Relaxed structures: BaPdInGa

Films of BaPdInGa with (11-20) faces were cut to different thicknesses. Each has the bulk's composition, and bare surfaces. Indices refer to the conventional cell of the ordered crystal (R3m). The in-plane lattice was held at the bulk's, and all atoms relaxed.

BaPdInGa (R3m), relaxed in PBEsol (GPAW):
{"group": "R3m", "cell": {"a": 4.474, "c": 18.078}, "sites": [["Ba", "3a", 0, 0, 0.0007], ["Ga", "3a", 0, 0, 0.5401], ["In", "3a", 0, 0, 0.8015], ["Pd", "3a", 0, 0, 0.195]]}

The (11-20) surface of BaPdInGa (R3m), 4.5 Å film, relaxed in r2SCAN (VASP):
8
Lattice="6.6473 0.016 0 -3.0827 7.1852 0 0 0 15.2358" pbc="T T F"
In 1.653 5.031 6.267
Ba 5.066 3.374 6.424
Pd 1.756 2.197 6.633
Ga -0.193 7.132 6.559
Pd 0.215 5.79 8.603
Ga 1.348 3.539 8.677
Ba 3.525 6.966 8.811
In 3.195 1.438 8.969

The (11-20) surface of BaPdInGa (R3m), 4.5 Å film, relaxed in PBEsol (GPAW):
8
Lattice="6.5561 0.0019 0 -3.0555 7.1219 0 0 0 15.2358" pbc="T T F"
In 1.659 4.975 6.297
Ba 5.021 3.362 6.462
Ga -0.275 7.029 6.504
Pd 1.728 2.178 6.661
Pd 0.2 5.739 8.575
Ga 1.252 3.468 8.732
Ba 3.493 6.923 8.774
In 3.186 1.414 8.939

The (11-20) surface of BaPdInGa (R3m), 6.7 Å film, relaxed in r2SCAN (VASP):
12
Lattice="6.6473 0.016 0 -3.0827 7.1852 0 0 0 17.4716" pbc="T T F"
Ba 5.008 3.398 6.133
In 1.598 4.979 6.458
Ga -0.178 7.1 6.538
Pd 1.933 2.265 6.793
In 3.657 1.523 8.736
Ga 0.706 3.319 8.736
Pd 0.034 5.76 8.736
Ba -2.915 7.099 8.736
Pd 1.933 2.265 10.679
Ga -0.178 7.1 10.934
In 1.598 4.979 11.014
Ba 5.008 3.398 11.339

The (11-20) surface of BaPdInGa (R3m), 6.7 Å film, relaxed in PBEsol (GPAW):
12
Lattice="6.5561 0.0019 0 -3.0555 7.1219 0 0 0 17.4716" pbc="T T F"
Ba 4.948 3.37 6.166
In 1.598 4.93 6.514
Ga -0.212 7.027 6.545
Pd 1.9 2.24 6.8
In 3.615 1.522 8.736
Ga 0.637 3.245 8.736
Pd 0.016 5.699 8.736
Ba -2.899 7.031 8.736
Pd 1.9 2.24 10.671
Ga -0.212 7.027 10.926
In 1.598 4.93 10.957
Ba 4.948 3.37 11.305

The (11-20) surface of BaPdInGa (R3m), 8.9 Å film, relaxed in r2SCAN (VASP):
16
Lattice="6.6473 0.016 0 -3.0827 7.1852 0 0 0 19.7074" pbc="T T F"
Ba 4.911 3.286 6.133
In 1.48 4.931 6.369
Ga -0.127 7.103 6.504
Pd 1.931 2.227 6.695
Ba -2.96 7.154 8.486
Ga 0.979 3.378 8.734
Pd 0.22 5.836 8.793
In 3.484 1.534 8.861
In 1.943 5.127 10.846
Pd 1.761 2.244 10.915
Ga -0.562 6.97 10.973
Ba -1.419 3.562 11.221
Pd 0.389 5.82 13.013
Ga 1.415 3.51 13.203
In 3.021 1.338 13.338
Ba 3.37 6.879 13.575

The (11-20) surface of BaPdInGa (R3m), 8.9 Å film, relaxed in PBEsol (GPAW):
16
Lattice="6.5561 0.0019 0 -3.0555 7.1219 0 0 0 19.7074" pbc="T T F"
Ba 4.885 3.267 6.208
In 1.498 4.887 6.416
Ga -0.136 7.042 6.517
Pd 1.909 2.212 6.718
Ba -2.95 7.082 8.487
Ga 0.892 3.307 8.749
Pd 0.185 5.773 8.788
In 3.424 1.515 8.885
In 1.896 5.076 10.823
Pd 1.713 2.212 10.919
Ga -0.636 6.868 10.958
Ba -1.422 3.521 11.221
Pd 0.381 5.773 12.989
Ga 1.392 3.481 13.19
In 3.026 1.326 13.292
Ba 3.357 6.828 13.499
